Relaxed structures from a DFT study of Cr on Al's site in AlN (P63mc)

They can include metastable forms and reference structures, such as a clean host or a free molecule. Learned potentials proposed many of the starting structures, and made any amorphous part.

A periodic cell (Al77CrN78, charge -1, atomic moments summing to 3.2 μB), relaxed in r2SCAN:
156
Lattice="10.8748 2.6908 4.9791 6.2141 5.3816 -9.9581 -1.5535 8.0724 9.9581" pbc="T T T"
Al 7.771 6.279 -7.455
N 10.876 6.277 -5.554
N 4.649 6.273 -5.547
N 7.778 6.275 -5.544
Al 4.657 4.484 -4.969
Al 7.768 4.488 -4.966
Al 6.213 7.179 -4.992
Al 9.324 7.176 -4.967
Al 12.432 7.178 -4.97
N 4.666 4.484 -3.069
N 7.771 4.483 -3.064
N 6.216 7.177 -3.08
N 9.327 7.176 -3.065
N 12.428 7.176 -3.066
N 15.532 7.167 -3.062
N 7.77 9.865 -3.068
N 10.869 9.871 -3.066
N 13.971 9.868 -3.061
Al 3.108 3.588 -2.479
Al 6.216 3.587 -2.478
Al 4.664 6.279 -2.486
Al 7.768 6.281 -2.489
Al 10.879 6.276 -2.476
Al 13.983 6.277 -2.483
Al 6.215 8.969 -2.485
Al 9.321 8.97 -2.477
Al 12.426 8.972 -2.48
Al 15.533 8.969 -2.479
N 3.119 3.593 -0.582
N 6.22 3.588 -0.581
N 4.667 6.281 -0.583
N 7.768 6.281 -0.59
N 10.878 6.271 -0.575
N 13.981 6.276 -0.586
N 6.217 8.965 -0.581
N 9.326 8.962 -0.58
N 12.425 8.969 -0.581
N 7.784 11.632 -0.572
N 4.664 11.653 -0.582
N 10.879 11.657 -0.574
N 13.982 11.661 -0.576
Al 3.124 1.792 0.014
Al 1.555 4.493 0.009
Al 4.664 4.485 0.008
Al 7.767 4.49 0.006
Al 10.878 4.483 0.04
Al 3.117 7.182 0.009
Al 6.217 7.174 0.008
Al 9.322 7.172 0.005
Al 12.432 7.176 0.007
Al 4.664 9.87 0.008
Al 7.774 9.855 0.013
Al 10.874 9.862 0.014
Al 13.979 9.865 0.012
Al 6.225 12.553 0.014
Al 9.321 12.559 0.012
Al 12.43 12.558 0.013
N 3.119 1.796 1.921
N 1.558 4.493 1.916
N 4.659 4.49 1.908
N 7.756 4.494 1.893
N 3.111 7.18 1.909
N 6.21 7.178 1.908
N 9.31 7.181 1.893
N 12.44 7.182 1.895
N 4.661 9.867 1.91
N 7.765 9.863 1.912
N 10.873 9.861 1.915
N 13.984 9.869 1.911
N 6.218 12.55 1.92
N 9.322 12.557 1.915
N 12.427 12.553 1.912
N 15.534 12.557 1.912
N 0.001 1.792 2.024
N 10.877 4.483 1.952
Al 3.103 3.589 2.499
Al 6.212 3.595 2.509
Al 9.295 3.575 2.509
Al 1.557 6.28 2.498
Al 4.659 6.281 2.503
Al 7.767 6.28 2.501
Al 10.875 6.307 2.509
Al 3.109 8.971 2.5
Al 6.212 8.97 2.503
Al 9.316 8.966 2.51
Al 12.433 8.968 2.508
Al 4.661 11.665 2.499
Al 7.767 11.659 2.502
Al 10.873 11.657 2.502
Al 13.983 11.661 2.503
Al 12.434 14.348 2.512
Al 9.327 14.354 2.503
N 9.165 3.504 4.355
N -0.003 3.603 4.409
N 3.097 3.589 4.403
N 6.178 3.593 4.405
N 1.558 6.283 4.398
N 4.654 6.284 4.403
N 7.753 6.285 4.397
N 10.872 6.453 4.353
N 3.107 8.972 4.397
N 6.209 8.974 4.403
N 9.3 8.992 4.406
N 12.447 8.995 4.404
N 4.66 11.662 4.403
N 7.765 11.665 4.404
N 10.87 11.654 4.401
N 13.986 11.664 4.402
N 12.416 14.322 4.408
Al 1.548 4.489 4.99
Al 4.645 4.489 4.992
Al 7.753 4.482 4.991
Cr 10.882 4.473 4.98
Al 3.104 7.182 4.994
Al 6.211 7.178 4.991
Al 9.317 7.183 4.989
Al 1.555 9.869 4.986
Al 4.657 9.869 4.99
Al 7.761 9.876 4.994
Al 10.873 9.858 4.987
Al 12.424 12.545 4.993
Al 9.322 12.556 4.99
Al 13.976 15.243 4.991
N 0.004 7.163 6.876
N 3.106 7.18 6.895
N 6.211 7.178 6.892
N 9.313 7.182 6.895
N 1.568 9.872 6.874
N 4.665 9.868 6.887
N 7.765 9.872 6.894
N 10.874 9.866 6.891
N 9.322 12.556 6.89
N 12.425 12.55 6.894
Al 1.553 6.276 7.49
Al 4.66 6.281 7.485
Al 7.769 6.277 7.479
Al 10.874 6.281 7.477
Al 0.029 8.955 7.488
Al 3.111 8.976 7.49
Al 6.215 8.97 7.482
Al 9.32 8.967 7.476
Al 7.772 11.663 7.487
Al 10.872 11.657 7.484
N 0.159 8.884 9.335
N 3.145 8.973 9.386
N 6.225 8.969 9.379
N 9.324 8.972 9.374
N 7.773 11.664 9.387
N 10.872 11.661 9.384
Al 9.32 7.179 9.97
Al 4.679 9.869 9.977
Al 7.775 9.865 9.967
Al 10.877 9.863 9.966
N 4.671 9.871 11.877
N 7.769 9.854 11.855
Al 9.324 8.972 12.459

A periodic cell (Al77CrN78, charge -2, atomic moments summing to 3.7 μB), relaxed in r2SCAN:
156
Lattice="10.8748 2.6908 4.9791 6.2141 5.3816 -9.9581 -1.5535 8.0724 9.9581" pbc="T T T"
Al 7.775 6.276 -7.435
N 10.887 6.277 -5.555
N 4.62 6.26 -5.52
N 7.803 6.26 -5.518
Al 4.651 4.479 -4.963
Al 6.211 7.178 -5.05
Al 9.334 7.176 -4.966
Al 12.446 7.182 -4.98
N 4.662 4.478 -3.066
N 7.764 4.478 -3.067
N 6.21 7.179 -3.104
N 9.328 7.182 -3.067
N 12.428 7.177 -3.075
N 15.531 7.167 -3.059
N 7.771 9.875 -3.062
N 10.869 9.872 -3.069
N 13.967 9.865 -3.058
Al 3.101 3.584 -2.48
Al 6.21 3.582 -2.481
Al 4.662 6.281 -2.504
Al 7.759 6.285 -2.512
Al 10.877 6.279 -2.489
Al 13.983 6.278 -2.49
Al 6.211 8.966 -2.502
Al 9.319 8.975 -2.48
Al 12.424 8.972 -2.483
Al 15.529 8.968 -2.458
N 3.121 3.595 -0.584
N 6.217 3.589 -0.586
N 4.67 6.28 -0.596
N 7.762 6.282 -0.61
N 10.874 6.278 -0.595
N 13.978 6.273 -0.594
N 6.215 8.961 -0.594
N 9.321 8.965 -0.586
N 12.415 8.971 -0.583
N 4.664 11.646 -0.585
N 7.774 11.633 -0.57
N 10.871 11.66 -0.576
N 13.976 11.662 -0.574
Al 3.088 1.792 0.013
Al 4.661 4.486 0.005
Al 7.767 4.492 -0.005
Al 10.876 4.484 0.001
Al 3.117 7.173 0.005
Al 6.216 7.174 0.002
Al 9.316 7.17 -0.007
Al 12.429 7.174 -0.001
Al 4.666 9.867 0.002
Al 7.766 9.856 0.008
Al 10.867 9.863 0.013
Al 13.967 9.865 0.02
Al 6.208 12.579 0.013
Al 9.309 12.564 0.008
Al 12.424 12.559 0.011
N 3.124 1.792 1.926
N 1.558 4.494 1.923
N 4.661 4.484 1.908
N 7.758 4.496 1.878
N 10.876 4.483 1.88
N 3.114 7.179 1.907
N 6.211 7.177 1.903
N 9.308 7.174 1.876
N 12.44 7.177 1.881
N 4.663 9.87 1.906
N 7.771 9.859 1.909
N 10.872 9.86 1.912
N 13.969 9.869 1.918
N 6.224 12.548 1.925
N 9.326 12.555 1.913
N 12.424 12.558 1.91
N 15.524 12.558 1.915
N 0.001 1.794 2.24
Al 3.102 3.584 2.5
Al 6.225 3.595 2.507
Al 9.317 3.587 2.499
Al 1.557 6.28 2.492
Al 4.662 6.276 2.494
Al 7.771 6.276 2.492
Al 10.874 6.281 2.5
Al 3.111 8.971 2.491
Al 6.215 8.97 2.493
Al 9.32 8.951 2.507
Al 12.424 8.954 2.513
Al 4.662 11.671 2.499
Al 7.77 11.655 2.498
Al 10.875 11.655 2.502
Al 13.976 11.661 2.503
Al 9.33 14.353 2.503
Al 12.442 14.358 2.513
N 9.147 3.49 4.31
N 10.874 6.472 4.312
N -0.004 3.633 4.438
N 3.099 3.591 4.405
N 6.185 3.598 4.404
N 1.558 6.288 4.393
N 4.652 6.285 4.397
N 7.75 6.287 4.389
N 3.109 8.97 4.389
N 6.204 8.971 4.394
N 9.299 8.983 4.403
N 12.45 8.982 4.406
N 10.873 11.649 4.399
N 4.658 11.661 4.404
N 7.769 11.657 4.4
N 13.988 11.657 4.4
N 12.428 14.322 4.407
Al 1.552 4.498 4.999
Al 4.65 4.489 4.988
Al 7.786 4.482 4.987
Al 3.102 7.182 4.992
Al 6.213 7.175 4.985
Al 9.333 7.156 4.986
Al 12.414 7.155 4.99
Al 10.875 9.846 4.978
Al 1.552 9.867 4.977
Al 4.656 9.869 4.988
Al 7.762 9.866 4.985
Al 12.428 12.545 4.985
Al 6.218 12.551 4.994
Al 9.324 12.554 4.982
Al 13.994 15.27 4.989
Cr 10.875 4.48 5.111
N -0.004 7.163 6.861
N 3.104 7.181 6.894
N 6.212 7.174 6.888
N 9.313 7.183 6.898
N 1.562 9.875 6.86
N 4.657 9.861 6.886
N 7.761 9.868 6.885
N 10.873 9.864 6.882
N 9.321 12.556 6.881
N 12.427 12.551 6.885
Al 1.542 6.288 7.494
Al 4.657 6.281 7.482
Al 7.773 6.273 7.48
Al 10.873 6.286 7.501
Al 0.004 8.967 7.481
Al 3.095 8.977 7.493
Al 6.211 8.968 7.475
Al 9.318 8.967 7.469
Al 7.765 11.66 7.471
Al 10.875 11.655 7.468
N 0.174 8.871 9.292
N 3.137 8.979 9.389
N 6.218 8.969 9.371
N 9.317 8.974 9.365
N 7.767 11.662 9.363
N 10.875 11.657 9.362
Al 9.314 7.186 9.976
Al 4.671 9.872 9.974
Al 7.77 9.869 9.958
Al 10.871 9.864 9.958
N 7.773 9.854 11.84
N 4.673 9.869 11.874
Al 9.322 8.976 12.458

A periodic cell (Al77CrN78, atomic moments summing to 2.6 μB), relaxed in r2SCAN:
156
Lattice="10.8748 2.6908 4.9791 6.2141 5.3816 -9.9581 -1.5535 8.0724 9.9581" pbc="T T T"
Al 7.78 6.272 -7.466
N 4.661 6.279 -5.566
N 7.77 6.278 -5.563
N 10.878 6.276 -5.556
Al 4.662 4.487 -4.972
Al 7.769 4.486 -4.969
Al 6.215 7.176 -4.977
Al 9.323 7.174 -4.971
Al 12.428 7.179 -4.967
N 4.662 4.485 -3.071
N 7.77 4.485 -3.068
N 6.215 7.176 -3.075
N 9.324 7.173 -3.069
N 12.429 7.175 -3.066
N 15.537 7.174 -3.07
N 7.769 9.861 -3.074
N 10.872 9.867 -3.069
N 13.975 9.87 -3.066
Al 3.11 3.586 -2.481
Al 6.215 3.587 -2.482
Al 4.663 6.279 -2.482
Al 7.767 6.28 -2.483
Al 10.877 6.276 -2.475
Al 13.983 6.279 -2.48
Al 6.216 8.968 -2.482
Al 9.322 8.967 -2.481
Al 12.425 8.97 -2.478
Al 15.531 8.971 -2.49
N 1.671 0.831 -0.597
N 3.109 3.582 -0.58
N 6.217 3.588 -0.582
N 4.662 6.278 -0.582
N 7.767 6.279 -0.584
N 10.877 6.271 -0.57
N 13.984 6.278 -0.581
N 6.216 8.967 -0.581
N 9.326 8.961 -0.582
N 12.429 8.967 -0.578
N 7.788 11.634 -0.581
N 4.667 11.663 -0.579
N 10.882 11.655 -0.578
N 13.983 11.66 -0.578
Al 3.149 1.786 0.017
Al 1.56 4.493 0.012
Al 4.663 4.484 0.008
Al 7.766 4.488 0.007
Al 10.88 4.481 0.028
Al 3.11 7.178 0.009
Al 6.213 7.175 0.009
Al 9.321 7.172 0.006
Al 12.432 7.175 0.009
Al 4.664 9.866 0.009
Al 7.775 9.852 0.011
Al 10.876 9.862 0.011
Al 13.983 9.866 0.008
Al 6.242 12.527 0.016
Al 9.329 12.552 0.01
Al 12.431 12.557 0.011
N 0.007 1.79 1.917
N 3.12 1.793 1.913
N 1.555 4.485 1.907
N 4.659 4.487 1.907
N 7.761 4.49 1.903
N 3.107 7.177 1.908
N 6.21 7.177 1.908
N 9.315 7.177 1.903
N 12.432 7.176 1.908
N 4.661 9.867 1.909
N 7.768 9.862 1.91
N 10.874 9.863 1.911
N 13.984 9.867 1.908
N 6.221 12.548 1.913
N 9.324 12.556 1.911
N 12.429 12.556 1.911
N 15.537 12.557 1.909
N 10.883 4.479 1.951
Al 3.108 3.587 2.499
Al 6.211 3.59 2.503
Al 9.303 3.583 2.492
Al 1.555 6.278 2.498
Al 4.659 6.279 2.5
Al 7.763 6.282 2.498
Al 10.87 6.296 2.491
Al 3.108 8.969 2.499
Al 6.213 8.97 2.5
Al 9.319 8.969 2.504
Al 12.431 8.971 2.499
Al 4.663 11.661 2.5
Al 7.773 11.655 2.503
Al 10.876 11.658 2.501
Al 13.984 11.66 2.499
Al 9.33 14.349 2.504
Al 12.431 14.348 2.503
N -0.001 3.588 4.392
N 3.103 3.586 4.398
N 6.197 3.591 4.401
N 9.244 3.572 4.384
N 1.556 6.277 4.397
N 4.655 6.281 4.399
N 7.754 6.286 4.396
N 10.851 6.354 4.384
N 3.109 8.969 4.398
N 6.212 8.973 4.4
N 9.311 8.981 4.402
N 12.432 8.975 4.399
N 4.661 11.661 4.4
N 7.768 11.663 4.402
N 10.875 11.658 4.401
N 13.984 11.662 4.399
N 12.426 14.345 4.402
Cr 10.898 4.471 4.919
Al 1.552 4.483 4.985
Al 4.651 4.487 4.99
Al 7.744 4.498 4.996
Al 3.105 7.176 4.99
Al 6.206 7.18 4.99
Al 9.299 7.188 4.995
Al 1.559 9.867 4.987
Al 4.66 9.868 4.988
Al 7.763 9.873 4.993
Al 10.872 9.865 4.99
Al 9.323 12.556 4.993
Al 12.427 12.553 4.991
Al 13.979 15.239 4.992
N 0.007 7.165 6.883
N 3.108 7.175 6.89
N 6.212 7.178 6.89
N 9.314 7.179 6.892
N 1.567 9.868 6.883
N 4.666 9.868 6.886
N 7.768 9.87 6.893
N 10.875 9.866 6.891
N 9.323 12.556 6.894
N 12.428 12.556 6.892
Al 1.56 6.27 7.48
Al 4.661 6.278 7.481
Al 7.764 6.281 7.482
Al 10.871 6.282 7.467
Al 0.033 8.952 7.473
Al 3.118 8.969 7.482
Al 6.216 8.971 7.48
Al 9.321 8.97 7.48
Al 7.769 11.662 7.485
Al 10.875 11.659 7.483
N 3.141 8.966 9.379
N 6.225 8.969 9.379
N 9.325 8.969 9.379
N 7.773 11.662 9.389
N 10.876 11.659 9.387
Al 9.322 7.175 9.966
Al 4.678 9.867 9.972
Al 7.774 9.864 9.969
Al 10.879 9.861 9.966
N 4.668 9.868 11.872
N 7.771 9.863 11.868
Al 9.326 8.969 12.457

A periodic cell (Al77CrN78, charge +2, atomic moments summing to 0.9 μB), relaxed in r2SCAN:
156
Lattice="10.8748 2.6908 4.9791 6.2141 5.3816 -9.9581 -1.5535 8.0724 9.9581" pbc="T T T"
Al 7.811 6.259 -7.463
N 4.673 6.285 -5.584
N 7.761 6.284 -5.585
N 10.873 6.281 -5.565
Al 4.667 4.485 -4.973
Al 7.768 4.484 -4.97
Al 6.217 7.174 -4.962
Al 9.322 7.176 -4.968
Al 12.425 7.174 -4.968
N 4.664 4.488 -3.077
N 7.771 4.487 -3.073
N 6.218 7.175 -3.073
N 9.321 7.175 -3.072
N 12.43 7.177 -3.071
N 15.538 7.176 -3.074
N 7.767 9.865 -3.075
N 10.877 9.866 -3.076
N 13.982 9.869 -3.083
Al 3.118 3.592 -2.494
Al 6.218 3.588 -2.487
Al 4.664 6.28 -2.481
Al 7.771 6.278 -2.478
Al 10.875 6.28 -2.483
Al 13.974 6.272 -2.478
Al 6.217 8.968 -2.481
Al 9.323 8.97 -2.484
Al 12.419 8.966 -2.48
Al 15.492 8.95 -2.484
N 1.485 0.917 -0.579
N 3.111 3.587 -0.591
N 6.215 3.583 -0.585
N 4.658 6.28 -0.583
N 7.769 6.28 -0.577
N 10.877 6.284 -0.577
N 13.986 6.282 -0.58
N 6.215 8.971 -0.583
N 9.323 8.973 -0.582
N 12.435 8.972 -0.583
N 4.658 11.657 -0.588
N 7.762 11.67 -0.585
N 10.875 11.661 -0.585
N 13.984 11.658 -0.585
Al 3.147 1.822 0.016
Al 1.607 4.507 0.019
Al 4.675 4.491 0.003
Al 7.765 4.485 -0.003
Al 10.877 4.485 -0.026
Al 3.107 7.179 0.004
Al 6.213 7.177 0.005
Al 9.32 7.181 0
Al 12.433 7.181 0.001
Al 4.659 9.851 0.005
Al 7.77 9.865 0.005
Al 10.878 9.869 0.006
Al 13.985 9.868 0.008
Al 6.207 12.505 0.025
Al 9.325 12.552 0.008
Al 12.428 12.554 0.008
N 0 1.797 1.795
N 3.108 1.796 1.896
N 1.557 4.483 1.899
N 4.661 4.485 1.901
N 7.769 4.486 1.909
N 10.875 4.489 1.894
N 3.106 7.175 1.901
N 6.211 7.177 1.904
N 9.321 7.175 1.917
N 12.427 7.173 1.916
N 4.659 9.867 1.902
N 7.765 9.867 1.905
N 10.875 9.865 1.907
N 13.987 9.863 1.904
N 6.21 12.557 1.905
N 9.318 12.558 1.906
N 12.429 12.557 1.908
N 15.539 12.554 1.903
Al 9.323 3.591 2.423
Al 10.874 6.279 2.423
Al 3.117 3.592 2.502
Al 6.212 3.586 2.488
Al 1.557 6.29 2.5
Al 4.659 6.281 2.495
Al 7.757 6.283 2.487
Al 3.107 8.968 2.497
Al 6.212 8.97 2.497
Al 9.321 8.977 2.491
Al 12.43 8.977 2.49
Al 4.66 11.649 2.507
Al 7.776 11.654 2.501
Al 10.875 11.66 2.494
Al 13.983 11.659 2.493
Al 9.332 14.346 2.497
Al 12.425 14.348 2.489
N 0.003 3.575 4.375
N 3.11 3.584 4.392
N 6.228 3.585 4.39
N 9.389 3.608 4.4
N 10.874 6.218 4.432
N 1.555 6.272 4.395
N 4.66 6.274 4.393
N 7.763 6.278 4.389
N 3.109 8.968 4.396
N 6.217 8.971 4.396
N 9.326 8.961 4.394
N 12.42 8.961 4.393
N 4.664 11.662 4.397
N 7.768 11.663 4.396
N 10.873 11.661 4.395
N 13.976 11.661 4.393
N 12.431 14.362 4.392
Cr 10.875 4.491 4.95
Al 1.559 4.481 4.987
Al 4.66 4.485 4.985
Al 7.729 4.514 4.997
Al 3.108 7.174 4.983
Al 6.199 7.182 4.984
Al 9.266 7.198 5
Al 1.562 9.867 4.977
Al 4.662 9.865 4.986
Al 7.765 9.871 4.986
Al 10.873 9.872 4.989
Al 9.322 12.559 4.99
Al 12.424 12.556 4.984
Al 13.987 15.196 5.005
N -0.001 7.178 6.891
N 3.106 7.175 6.883
N 6.215 7.174 6.881
N 9.319 7.175 6.88
N 1.554 9.868 6.888
N 4.662 9.867 6.885
N 7.769 9.865 6.885
N 10.876 9.865 6.886
N 9.324 12.558 6.892
N 12.43 12.558 6.884
Al 0.001 8.973 7.401
Al 1.558 6.276 7.47
Al 4.659 6.279 7.475
Al 7.757 6.283 7.484
Al 10.876 6.332 7.479
Al 3.113 8.966 7.466
Al 6.214 8.969 7.474
Al 9.32 8.982 7.479
Al 7.769 11.66 7.474
Al 10.878 11.661 7.474
N 3.092 8.966 9.369
N 6.213 8.965 9.374
N 9.324 8.964 9.377
N 7.767 11.656 9.381
N 10.88 11.657 9.38
Al 9.32 7.171 9.965
Al 4.663 9.862 9.959
Al 7.767 9.858 9.956
Al 10.879 9.86 9.958
N 4.661 9.868 11.86
N 7.769 9.869 11.869
Al 9.322 8.961 12.446

A periodic cell (Al31CrN32, charge +3), relaxed in HSE06:
64
Lattice="7.7677 2.6908 -4.9791 -1.5535 8.0724 -4.9791 7.7677 2.6908 4.9791" pbc="T T T"
N 7.76 9.865 -8.054
N 4.661 9.861 -8.049
Al 6.215 8.958 -7.448
N 4.653 6.282 -5.566
N 3.089 8.972 -5.559
N 6.22 8.952 -5.553
N 9.304 8.957 -5.559
N 10.877 11.68 -5.56
N 7.77 6.136 -5.511
Cr 7.768 4.487 -4.971
Al 3.092 7.183 -4.961
Al 4.66 9.859 -4.977
Al 7.763 9.861 -4.968
Al 10.868 9.869 -4.971
Al 4.608 4.536 -4.944
Al 6.142 7.195 -4.944
Al 9.39 7.203 -4.941
Al 12.438 12.483 -4.942
N 7.765 4.484 -3.241
N 1.544 4.479 -3.065
N 4.66 4.489 -3.074
N 10.872 4.491 -3.074
N 3.102 7.177 -3.066
N 6.209 7.173 -3.074
N 9.326 7.176 -3.069
N 12.437 7.171 -3.059
N 4.659 9.877 -3.064
N 7.762 9.876 -3.056
N 10.872 9.867 -3.076
N 13.989 9.86 -3.06
Al 6.14 3.544 -2.472
Al 9.395 3.544 -2.47
Al 3.1 3.588 -2.484
Al 1.559 6.274 -2.48
Al 4.648 6.285 -2.465
Al 10.884 6.282 -2.469
Al 7.767 6.363 -2.472
Al 3.114 8.965 -2.48
Al 6.209 8.975 -2.484
Al 9.327 8.986 -2.48
Al 12.419 8.974 -2.49
Al 10.863 11.645 -2.481
N 3.113 3.593 -0.585
N 6.223 3.587 -0.602
N 9.317 3.589 -0.599
N 4.656 6.281 -0.574
N 7.773 6.269 -0.602
N 10.893 6.28 -0.573
N 6.212 8.961 -0.586
N 9.309 8.982 -0.579
N 1.425 0.97 -0.533
N 14.109 6.348 -0.532
Al 3.161 1.844 0.035
Al 4.67 4.498 0.007
Al 7.77 4.482 -0.016
Al 10.877 4.489 0.011
Al 6.206 7.16 0.006
Al 9.327 7.178 0.002
Al 7.751 9.793 0.035
N 7.766 4.485 1.887
N 10.863 4.484 1.924
Al 6.222 3.592 2.408
Al 9.312 3.592 2.408
Al 7.768 6.269 2.406

A periodic cell (Al31CrN32, charge +2, net moment 1 μB), relaxed in HSE06:
64
Lattice="7.7677 2.6908 -4.9791 -1.5535 8.0724 -4.9791 7.7677 2.6908 4.9791" pbc="T T T"
N 4.659 9.863 -8.041
N 7.76 9.866 -8.043
Al 3.097 8.961 -7.457
Al 6.213 8.964 -7.447
N 4.652 6.277 -5.561
N 3.087 8.969 -5.556
N 6.215 8.956 -5.55
N 9.308 8.961 -5.556
N 10.876 11.673 -5.557
N 7.767 6.202 -5.504
Al 4.63 4.515 -4.951
Cr 7.766 4.496 -4.982
Al 3.094 7.179 -4.961
Al 4.656 9.862 -4.975
Al 7.762 9.865 -4.968
Al 10.869 9.869 -4.967
Al 6.156 7.189 -4.945
Al 9.373 7.196 -4.944
Al 12.433 12.507 -4.942
N 7.764 4.487 -3.178
N 1.543 4.481 -3.06
N 4.655 4.488 -3.073
N 10.874 4.489 -3.073
N 3.102 7.176 -3.063
N 6.208 7.176 -3.066
N 9.323 7.178 -3.064
N 12.432 7.174 -3.063
N 4.658 9.875 -3.066
N 7.761 9.874 -3.059
N 10.871 9.868 -3.07
N 13.986 9.862 -3.056
Al 3.101 3.587 -2.482
Al 6.165 3.566 -2.479
Al 9.366 3.567 -2.478
Al 1.555 6.277 -2.476
Al 4.65 6.282 -2.467
Al 7.766 6.334 -2.474
Al 10.881 6.28 -2.473
Al 3.11 8.967 -2.478
Al 6.209 8.975 -2.478
Al 9.323 8.981 -2.477
Al 12.419 8.972 -2.484
N 1.462 0.926 -0.56
N 3.11 3.588 -0.582
N 6.221 3.588 -0.595
N 9.315 3.591 -0.593
N 4.656 6.279 -0.572
N 7.771 6.27 -0.593
N 10.889 6.28 -0.575
N 14.069 6.306 -0.56
N 6.211 8.962 -0.577
N 9.31 8.977 -0.575
Al 3.135 1.824 0.028
Al 4.665 4.492 0.007
Al 7.768 4.483 -0.001
Al 10.875 4.488 0.01
Al 6.208 7.164 0.01
Al 9.325 7.176 0.006
Al 7.754 9.817 0.036
N 7.765 4.488 1.904
N 10.865 4.484 1.918
Al 6.215 3.591 2.441
Al 9.315 3.591 2.441
Al 7.765 6.275 2.443

A periodic cell (Al31CrN32, charge +1, net moment 2 μB), relaxed in HSE06:
64
Lattice="7.7677 2.6908 -4.9791 -1.5535 8.0724 -4.9791 7.7677 2.6908 4.9791" pbc="T T T"
N 4.66 9.866 -8.048
N 7.764 9.865 -8.049
Al 3.104 8.965 -7.462
Al 6.213 8.967 -7.455
N 4.658 6.278 -5.559
N 7.767 6.258 -5.554
N 3.102 8.97 -5.562
N 6.217 8.965 -5.558
N 9.317 8.966 -5.561
N 10.876 11.665 -5.563
Al 4.637 4.5 -4.957
Cr 7.766 4.485 -5.006
Al -0.002 7.149 -4.959
Al 3.102 7.179 -4.969
Al 6.188 7.187 -4.959
Al 9.345 7.188 -4.959
Al 4.661 9.863 -4.975
Al 7.767 9.865 -4.972
Al 10.871 9.868 -4.97
Al 12.429 12.53 -4.958
N 1.549 4.484 -3.072
N 4.657 4.486 -3.068
N 7.765 4.485 -3.125
N 10.873 4.487 -3.07
N 3.104 7.175 -3.07
N 6.211 7.176 -3.07
N 9.319 7.177 -3.07
N 12.426 7.175 -3.068
N 4.659 9.871 -3.071
N 7.764 9.868 -3.068
N 10.873 9.867 -3.072
N 13.982 9.867 -3.07
Al 3.102 3.587 -2.481
Al 6.195 3.578 -2.481
Al 9.338 3.577 -2.482
Al 1.555 6.277 -2.482
Al 4.655 6.281 -2.474
Al 7.766 6.298 -2.481
Al 10.874 6.28 -2.477
Al 3.109 8.966 -2.484
Al 6.21 8.971 -2.482
Al 9.322 8.975 -2.482
Al 12.426 8.971 -2.483
N 1.534 0.907 -0.576
N 3.109 3.587 -0.579
N 6.215 3.587 -0.587
N 9.321 3.588 -0.588
N 4.657 6.28 -0.577
N 7.769 6.275 -0.588
N 10.88 6.278 -0.579
N 13.998 6.288 -0.575
N 6.214 8.968 -0.58
N 9.319 8.973 -0.581
Al 3.128 1.808 0.02
Al 4.662 4.49 0.007
Al 7.767 4.483 -0.002
Al 10.876 4.485 0.007
Al 6.21 7.17 0.005
Al 9.323 7.176 0.003
N 7.766 4.485 1.909
N 10.871 4.485 1.911
Al 6.209 3.588 2.465
Al 9.323 3.587 2.465
Al 7.766 6.282 2.465

A periodic cell (Al31CrN32, net moment 3 μB), relaxed in HSE06:
64
Lattice="7.7677 2.6908 -4.9791 -1.5535 8.0724 -4.9791 7.7677 2.6908 4.9791" pbc="T T T"
N 4.659 9.874 -8.05
N 7.77 9.857 -8.042
Al 3.11 8.972 -7.458
Al 6.209 8.972 -7.459
N 4.649 6.285 -5.56
N 7.737 6.346 -5.577
N 3.131 8.973 -5.56
N 6.21 8.98 -5.562
N 9.328 8.969 -5.561
N 10.878 11.654 -5.561
Al 4.636 4.496 -4.965
Cr 7.78 4.476 -5.036
Al 0.019 7.153 -4.962
Al 3.098 7.179 -4.974
Al 6.192 7.189 -4.966
Al 9.316 7.18 -4.968
Al 4.668 9.874 -4.973
Al 7.769 9.858 -4.977
Al 10.873 9.867 -4.967
Al 12.422 12.558 -4.968
N 1.549 4.482 -3.073
N 4.65 4.488 -3.065
N 7.777 4.479 -3.068
N 10.883 4.486 -3.063
N 3.104 7.176 -3.073
N 6.205 7.182 -3.066
N 9.313 7.173 -3.071
N 12.416 7.184 -3.081
N 4.66 9.871 -3.073
N 7.767 9.859 -3.078
N 10.867 9.87 -3.068
N 13.968 9.871 -3.082
Al -0.013 3.607 -2.492
Al 3.102 3.585 -2.48
Al 6.212 3.596 -2.487
Al 9.33 3.581 -2.48
Al 1.558 6.274 -2.479
Al 4.657 6.28 -2.48
Al 7.758 6.275 -2.488
Al 10.869 6.281 -2.48
Al 3.112 8.967 -2.479
Al 6.212 8.975 -2.481
Al 9.319 8.964 -2.479
Al 12.42 8.974 -2.48
N 1.66 0.835 -0.596
N 3.099 3.581 -0.58
N 6.21 3.595 -0.579
N 9.327 3.584 -0.574
N 4.654 6.281 -0.583
N 7.759 6.278 -0.58
N 10.863 6.275 -0.582
N 13.906 6.27 -0.598
N 9.328 8.947 -0.581
N 6.216 8.977 -0.581
Al 3.137 1.787 0.018
Al 4.651 4.489 0.001
Al 7.769 4.483 0.008
Al 10.882 4.485 0.003
Al 6.205 7.18 0
Al 9.318 7.165 0.006
N 7.77 4.483 1.937
N 10.88 4.487 1.901
Al 6.191 3.589 2.488
Al 9.346 3.572 2.492
